Relaxed structures: In3Al2As5

In In3Al2As5, a fraction x of the As atoms was replaced by P. Every composition used one cell of 10 atoms with 5 of these sites, and the atoms and the lattice relaxed.

In3Al2As5 (Imm2), relaxed in PBE (VASP):
{"group": "Imm2", "cell": {"a": 4.241, "b": 21.246, "c": 5.987}, "sites": [["Al", "4d", 0, 0.2965, 0.7536], ["As", "2a", 0, 0, 0.9842], ["As", "4d", 0, 0.2067, 0.0229], ["As", "4d", 0, 0.3935, 0.9834], ["In", "2b", 0, 0.5, 0.7468], ["In", "4d", 0, 0.1064, 0.7496]]}
